Relaxed structures: PtPd12Sn3

One point defect at a time was put into PtPd12Sn3: Pd vacancy (site 1 of 5); Pd vacancy (site 3 of 5). The perfect cell has 32 atoms. Its lattice was held, and the atoms relaxed.

PtPd12Sn3 (P4/mmm), relaxed in r2SCAN:
{"group": "P4/mmm", "cell": {"a": 4.0, "c": 15.749}, "sites": [["Pd", "1a", 0, 0, 0], ["Pd", "1b", 0, 0, 0.5], ["Pd", "2g", 0, 0, 0.2466], ["Pd", "4i", 0, 0.5, 0.1227], ["Pd", "4i", 0, 0.5, 0.3728], ["Pt", "1c", 0.5, 0.5, 0], ["Sn", "1d", 0.5, 0.5, 0.5], ["Sn", "2h", 0.5, 0.5, 0.245]]}

PtPd12Sn3 (P4/mmm), relaxed in PBEsol:
{"group": "P4/mmm", "cell": {"a": 3.968, "c": 15.664}, "sites": [["Pd", "1a", 0, 0, 0], ["Pd", "1b", 0, 0, 0.5], ["Pd", "2g", 0, 0, 0.2466], ["Pd", "4i", 0, 0.5, 0.1222], ["Pd", "4i", 0, 0.5, 0.3728], ["Pt", "1c", 0.5, 0.5, 0], ["Sn", "1d", 0.5, 0.5, 0.5], ["Sn", "2h", 0.5, 0.5, 0.2456]]}

A neutral Pd vacancy (site 1 of 5) in PtPd12Sn3 (P4/mmm), 32-atom cell, relaxed in r2SCAN:
{"group": "I4/mmm", "cell": {"a": 5.657, "c": 31.497}, "sites": [["Pd", "2b", 0, 0, 0.5], ["Pd", "4e", 0, 0, 0.122], ["Pd", "4e", 0, 0, 0.2498], ["Pd", "4e", 0, 0, 0.379], ["Pd", "16m", 0.2456, 0.2456, 0.0591], ["Pd", "16m", 0.2496, 0.2496, 0.3144], ["Pt", "4c", 0, 0.5, 0], ["Sn", "4d", 0, 0.5, 0.25], ["Sn", "8g", 0, 0.5, 0.1216]]}

A neutral Pd vacancy (site 1 of 5) in PtPd12Sn3 (P4/mmm), 32-atom cell, relaxed in PBEsol:
{"group": "I4/mmm", "cell": {"a": 5.612, "c": 31.328}, "sites": [["Pd", "2b", 0, 0, 0.5], ["Pd", "4e", 0, 0, 0.122], ["Pd", "4e", 0, 0, 0.2498], ["Pd", "4e", 0, 0, 0.379], ["Pd", "16m", 0.2456, 0.2456, 0.0589], ["Pd", "16m", 0.2496, 0.2496, 0.3143], ["Pt", "4c", 0, 0.5, 0], ["Sn", "4d", 0, 0.5, 0.25], ["Sn", "8g", 0, 0.5, 0.1219]]}

A neutral Pd vacancy (site 3 of 5) in PtPd12Sn3 (P4/mmm), 32-atom cell, relaxed in r2SCAN:
{"group": "I4mm", "cell": {"a": 5.657, "c": 31.497}, "sites": [["Pd", "2a", 0, 0, 0.1233], ["Pd", "2a", 0, 0, 0.2509], ["Pd", "2a", 0, 0, 0.3768], ["Pd", "2a", 0, 0, 0.4991], ["Pd", "2a", 0, 0, 0.6237], ["Pd", "2a", 0, 0, 0.7517], ["Pd", "2a", 0, 0, 0.9988], ["Pd", "8c", 0.2468, 0.2468, 0.9367], ["Pd", "8c", 0.248, 0.248, 0.8158], ["Pd", "8c", 0.2494, 0.2494, 0.5608], ["Pd", "8c", 0.2498, 0.2498, 0.6871], ["Pt", "4b", 0, 0.5, 0.4988], ["Sn", "4b", 0, 0.5, 0.1221], ["Sn", "4b", 0, 0.5, 0.2506], ["Sn", "4b", 0, 0.5, 0.3776]]}

A neutral Pd vacancy (site 3 of 5) in PtPd12Sn3 (P4/mmm), 32-atom cell, relaxed in PBEsol:
{"group": "I4mm", "cell": {"a": 5.612, "c": 31.328}, "sites": [["Pd", "2a", 0, 0, 0.1231], ["Pd", "2a", 0, 0, 0.2507], ["Pd", "2a", 0, 0, 0.377], ["Pd", "2a", 0, 0, 0.4992], ["Pd", "2a", 0, 0, 0.6235], ["Pd", "2a", 0, 0, 0.7516], ["Pd", "2a", 0, 0, 0.9989], ["Pd", "8c", 0.2472, 0.2472, 0.9371], ["Pd", "8c", 0.2484, 0.2484, 0.8155], ["Pd", "8c", 0.2495, 0.2495, 0.5605], ["Pd", "8c", 0.2498, 0.2498, 0.687], ["Pt", "4b", 0, 0.5, 0.4989], ["Sn", "4b", 0, 0.5, 0.1226], ["Sn", "4b", 0, 0.5, 0.2507], ["Sn", "4b", 0, 0.5, 0.3772]]}
